Relaxed structures: V2Au

In V2Au, a fraction x of the V atoms was replaced by Nb. Every composition used one cell of 12 atoms with 8 of these sites, and the atoms and the lattice relaxed.

V2Au (P-1), relaxed in r2SCAN:
{"group": "P-1", "cell": {"a": 3.17, "b": 4.944, "c": 6.196, "alpha": 106.69, "beta": 90.01, "gamma": 108.7}, "sites": [["Au", "2i", 0.3385, 0.677, 0.3969], ["V", "2i", 0.0134, 0.0267, 0.2229], ["V", "2i", 0.3427, 0.6852, 0.9347]]}

V2Au (P-1), relaxed in PBEsol:
{"group": "P-1", "cell": {"a": 3.15, "b": 4.909, "c": 6.149, "alpha": 106.68, "beta": 90.01, "gamma": 108.7}, "sites": [["Au", "2i", 0.3384, 0.6768, 0.3972], ["V", "2i", 0.0137, 0.0275, 0.2229], ["V", "2i", 0.3421, 0.6843, 0.9356]]}

V2Au (P-1), relaxed in HSE06:
{"group": "P-1", "cell": {"a": 3.148, "b": 4.916, "c": 6.21, "alpha": 106.21, "beta": 90.02, "gamma": 108.64}, "sites": [["Au", "2i", 0.3389, 0.6781, 0.3961], ["V", "2i", 0.016, 0.0323, 0.2211], ["V", "2i", 0.3446, 0.6893, 0.9348]]}

V2Au (P-1), relaxed in HISS:
{"group": "P-1", "cell": {"a": 3.142, "b": 4.894, "c": 6.188, "alpha": 105.76, "beta": 90.01, "gamma": 108.7}, "sites": [["Au", "2i", 0.3396, 0.6791, 0.3963], ["V", "2i", 0.0174, 0.0351, 0.2221], ["V", "2i", 0.3454, 0.6911, 0.9338]]}

NbV3Au2 (P-1), relaxed in PBEsol:
{"group": "P-1", "cell": {"a": 4.975, "b": 6.46, "c": 6.783, "alpha": 103.65, "beta": 108.18, "gamma": 109.02}, "sites": [["Au", "2i", 0.2685, 0.2374, 0.5987], ["Au", "2i", 0.2818, 0.7048, 0.6138], ["Nb", "2i", 0.2126, 0.8627, 0.2434], ["V", "2i", 0.1832, 0.3498, 0.2138], ["V", "2i", 0.2534, 0.0431, 0.9291], ["V", "2i", 0.2662, 0.5534, 0.9487]]}

Nb5V3Au4 (P1), relaxed in PBEsol:
12
Lattice="1.4246 1.6691 4.6623 0.0013 6.6818 -0.0025 -4.8437 -1.6732 4.6777" pbc="T T T"
V 0.045 1.622 1.49
V 0.075 5.055 1.488
Au -1.475 3.361 3.049
Au -1.571 -0.023 3.063
Nb -3.356 1.716 4.575
Nb -3.404 4.957 4.565
Nb -0.078 1.637 4.813
Nb 0.003 5.048 4.787
Au -1.853 3.428 6.3
Au -1.913 6.589 6.265
Nb -3.447 1.666 7.787
V -3.534 5.009 7.845

Nb5V3Au4 (P1), relaxed in HSE06:
12
Lattice="1.4474 1.6734 4.6102 -0.0027 6.707 -0.004 -4.9787 -1.6778 4.6434" pbc="T T T"
V 0.045 1.616 1.465
V 0.055 5.089 1.473
Au -1.619 -0.016 3.075
Au -1.532 3.367 3.053
Nb -3.496 1.731 4.51
Nb -3.529 4.975 4.52
Nb -0.045 1.642 4.78
Nb 0.018 5.068 4.754
Au -1.918 3.421 6.204
Au -1.977 6.631 6.173
Nb -3.582 1.671 7.716
V -3.624 5.021 7.772

Nb5V3Au4 (P1), relaxed in HISS:
12
Lattice="1.4336 1.6875 4.5396 -0.0043 6.7859 -0.0117 -4.9967 -1.7016 4.5964" pbc="T T T"
V 0.058 1.62 1.438
V 0.021 5.153 1.43
Au -1.574 3.389 3.012
Au -1.626 -0.003 3.051
Nb -3.513 1.742 4.432
Nb -3.509 5.038 4.464
Nb -0.042 1.666 4.724
Nb -0.023 5.119 4.676
Au -1.943 3.419 6.106
Au -1.989 6.737 6.09
Nb -3.651 1.686 7.628
V -3.614 5.064 7.696

Nb3VAu2 (P1), relaxed in r2SCAN:
12
Lattice="1.4405 1.7057 4.7554 0.0006 6.8228 -0.0003 -4.8778 -1.7063 4.7629" pbc="T T T"
V 0.025 1.705 1.497
V 0.025 5.116 1.497
Au -1.549 0 3.132
Au -1.549 3.411 3.132
Nb -3.399 1.705 4.692
Nb -3.399 5.117 4.692
Nb -0.043 1.706 4.898
Nb -0.043 5.117 4.898
Au -1.858 3.411 6.38
Au -1.858 6.822 6.38
Nb -3.486 1.706 7.954
Nb -3.486 5.117 7.954

Nb3VAu2 (P1), relaxed in PBEsol:
12
Lattice="1.4055 1.6871 4.7823 0.0008 6.7475 0 -4.7872 -1.6875 4.7982" pbc="T T T"
V 0.024 1.686 1.502
V 0.024 5.06 1.502
Au -1.522 0 3.121
Au -1.521 3.374 3.121
Nb -3.316 1.686 4.739
Nb -3.315 5.06 4.739
Nb -0.074 1.687 4.912
Nb -0.074 5.061 4.912
Au -1.833 3.373 6.45
Au -1.832 6.747 6.45
Nb -3.423 1.687 8.017
Nb -3.423 5.061 8.017

Nb2Au (P-1), relaxed in r2SCAN:
{"group": "P-1", "cell": {"a": 3.443, "b": 5.505, "c": 6.187, "alpha": 74.69, "beta": 89.99, "gamma": 71.81}, "sites": [["Au", "2i", 0.3287, 0.3428, 0.4068], ["Nb", "2i", 0.0011, 0.9979, 0.2437], ["Nb", "2i", 0.3406, 0.3183, 0.9215]]}

Nb2Au (P-1), relaxed in PBEsol:
{"group": "P-1", "cell": {"a": 3.431, "b": 5.455, "c": 6.103, "alpha": 74.94, "beta": 89.98, "gamma": 71.69}, "sites": [["Au", "2i", 0.3278, 0.3445, 0.4055], ["Nb", "2i", 0.0023, 0.9952, 0.2455], ["Nb", "2i", 0.3397, 0.3202, 0.9223]]}

Nb2Au (P-1), relaxed in HSE06:
{"group": "P-1", "cell": {"a": 3.418, "b": 5.488, "c": 6.2, "alpha": 105.15, "beta": 90.02, "gamma": 108.1}, "sites": [["Au", "2i", 0.3281, 0.656, 0.4066], ["Nb", "2i", 0.0002, 0.0004, 0.2428], ["Nb", "2i", 0.3425, 0.6855, 0.922]]}

Nb2Au (P-1), relaxed in HISS:
{"group": "P-1", "cell": {"a": 3.413, "b": 5.48, "c": 6.201, "alpha": 105.21, "beta": 90.02, "gamma": 108.13}, "sites": [["Au", "2i", 0.3281, 0.656, 0.4083], ["Nb", "2i", 0.0011, 0.0023, 0.7566], ["Nb", "2i", 0.3425, 0.6858, 0.9205]]}
